Relaxed structures: TaIr

In TaIr, every Ir atom was replaced by Co, Ni or Rh. Each began in the structure of TaIr, and the atoms and the lattice relaxed within its symmetry.

TaIr (Pmma), relaxed in r2SCAN:
{"group": "Pmma", "cell": {"a": 13.79, "b": 2.857, "c": 4.827}, "sites": [["Ir", "2f", 0.25, 0.5, 0.5436], ["Ir", "4j", 0.0819, 0.5, 0.1773], ["Ta", "2e", 0.25, 0, 0.0544], ["Ta", "4i", 0.0858, 0, 0.6754]]}

TaIr (Pmma), relaxed in PBEsol:
{"group": "Pmma", "cell": {"a": 13.7, "b": 2.844, "c": 4.811}, "sites": [["Ir", "2f", 0.25, 0.5, 0.5391], ["Ir", "4j", 0.0821, 0.5, 0.1755], ["Ta", "2e", 0.25, 0, 0.0476], ["Ta", "4i", 0.0855, 0, 0.6735]]}

TaIr (Pmma), relaxed in HSE06:
{"group": "Pmma", "cell": {"a": 13.808, "b": 2.846, "c": 4.818}, "sites": [["Ir", "2f", 0.25, 0.5, 0.5519], ["Ir", "4j", 0.0814, 0.5, 0.1839], ["Ta", "2e", 0.25, 0, 0.0667], ["Ta", "4i", 0.0866, 0, 0.6823]]}

TaCo (Pmma), relaxed in r2SCAN:
{"group": "Pmma", "cell": {"a": 13.105, "b": 2.777, "c": 4.569}, "sites": [["Co", "2f", 0.25, 0.5, 0.5736], ["Co", "4j", 0.0813, 0.5, 0.1934], ["Ta", "2e", 0.25, 0, 0.1106], ["Ta", "4i", 0.086, 0, 0.6951]]}

TaCo (Pmma), relaxed in PBEsol:
{"group": "Pmma", "cell": {"a": 13.025, "b": 2.775, "c": 4.538}, "sites": [["Co", "2f", 0.25, 0.5, 0.5733], ["Co", "4j", 0.0815, 0.5, 0.1915], ["Ta", "2e", 0.25, 0, 0.1079], ["Ta", "4i", 0.0857, 0, 0.6936]]}

TaCo (Pmma), relaxed in HSE06:
{"group": "Pmma", "cell": {"a": 13.195, "b": 2.737, "c": 4.575}, "sites": [["Co", "2f", 0.25, 0.5, 0.5797], ["Co", "4j", 0.0801, 0.5, 0.2047], ["Ta", "2e", 0.25, 0, 0.1161], ["Ta", "4i", 0.0872, 0, 0.7021]]}

TaNi (Pmma), relaxed in r2SCAN:
{"group": "Pmma", "cell": {"a": 13.157, "b": 2.749, "c": 4.654}, "sites": [["Ni", "2f", 0.25, 0.5, 0.5189], ["Ni", "4j", 0.0819, 0.5, 0.1644], ["Ta", "2e", 0.25, 0, 0.0458], ["Ta", "4i", 0.084, 0, 0.6667]]}

TaNi (Pmma), relaxed in PBEsol:
{"group": "Pmma", "cell": {"a": 13.102, "b": 2.741, "c": 4.626}, "sites": [["Ni", "2f", 0.25, 0.5, 0.5204], ["Ni", "4j", 0.082, 0.5, 0.1657], ["Ta", "2e", 0.25, 0, 0.0444], ["Ta", "4i", 0.0838, 0, 0.6675]]}

TaNi (Pmma), relaxed in HSE06:
{"group": "Pmma", "cell": {"a": 13.138, "b": 2.734, "c": 4.679}, "sites": [["Ni", "2f", 0.25, 0.5, 0.5124], ["Ni", "4j", 0.0821, 0.5, 0.1616], ["Ta", "2e", 0.25, 0, 0.0415], ["Ta", "4i", 0.0839, 0, 0.6644]]}

TaCo (Pmma), held on the lattice of TaIr, relaxed in r2SCAN:
{"group": "Pmma", "cell": {"a": 4.597, "b": 2.857, "c": 4.827}, "sites": [["Co", "2f", 0.25, 0.5, 0.6856], ["Ta", "2e", 0.25, 0, 0.2272]]}

TaCo (Pmma), held on the lattice of TaIr, relaxed in PBEsol:
{"group": "Pmma", "cell": {"a": 4.567, "b": 2.844, "c": 4.811}, "sites": [["Co", "2f", 0.25, 0.5, 0.6893], ["Ta", "2e", 0.25, 0, 0.2262]]}

TaCo (Pmma), held on the lattice of TaIr, relaxed in HSE06:
{"group": "Pmma", "cell": {"a": 4.602, "b": 2.846, "c": 4.817}, "sites": [["Co", "2f", 0.25, 0.5, 0.6753], ["Ta", "2e", 0.25, 0, 0.2277]]}
